Computed properties of Cs4PtNiH4 (P4/mmm)

Cs4PtNiH4 was built from K4PtNiH4 (P4/mmm; itself made from Na4PtPdH4 by substitution) by replacing K by Cs.

Method
VASP relaxed the cell in PBEsol, with PBE PAW potentials (H, Ni, Cs_sv, Pt), a 520 eV cutoff, Gaussian smearing of 0.1 eV. That geometry also served for PBE (GPAW). A copy was also relaxed with the machine-learned potential MACE-MPA-0.

Computing times, on virtual CPUs of a shared server
Method | k-points | One run
PBEsol (VASP) | 6×6×2 | not given
PBE (GPAW) | 6×6×2 | 3.1 min on 2 CPUs
MACE-MPA-0 | n/a | under 1 s on 1 CPU
One run is the wall time to compute the 10-atom cell from scratch, at fixed geometry with those k-points, plus any analysis of its bands, orbitals and charges, which differs between methods.

The properties listed below are for a state with no moment on Ni. Spin-orbit coupling is left out of the properties listed below, though the crystal holds Pt. In PBEsol, the conduction edge lies off the points of symmetry and was only roughly located, which at times puts the electron mass 10% or more off.

Structure
{"space_group": "P4/mmm (No. 123)", "abc_angstrom": [4.329, 4.329, 13.013], "angles": [90, 90, 90], "sites": [["H", "2h", 0.5, 0.5, 0.372], ["H", "2g", 0, 0, 0.12], ["Cs", "2h", 0.5, 0.5, 0.1377], ["Cs", "2g", 0, 0, 0.363], ["Ni", "1a", 0, 0, 0], ["Pt", "1d", 0.5, 0.5, 0.5]]}

Properties
Property | PBEsol | MACE-MPA-0 | PBE
Band gap (eV) | 0.35 | n/a | 0.45
Formation energy (eV/atom) | −0.148 | −0.170 | n/a
Volume per atom (Å³) | 24.38 | 27.47 | n/a
Bulk modulus (GPa) | n/a | 12 | n/a
Harmonic-mean electron mass (m_e) | 0.405 | n/a | 0.425

In PBEsol the gap is indirect; the valence edge is mainly Ni d.

Stability
At 0 K, MACE-MPA-0 finds no imaginary vibration in a supercell of 40 atoms.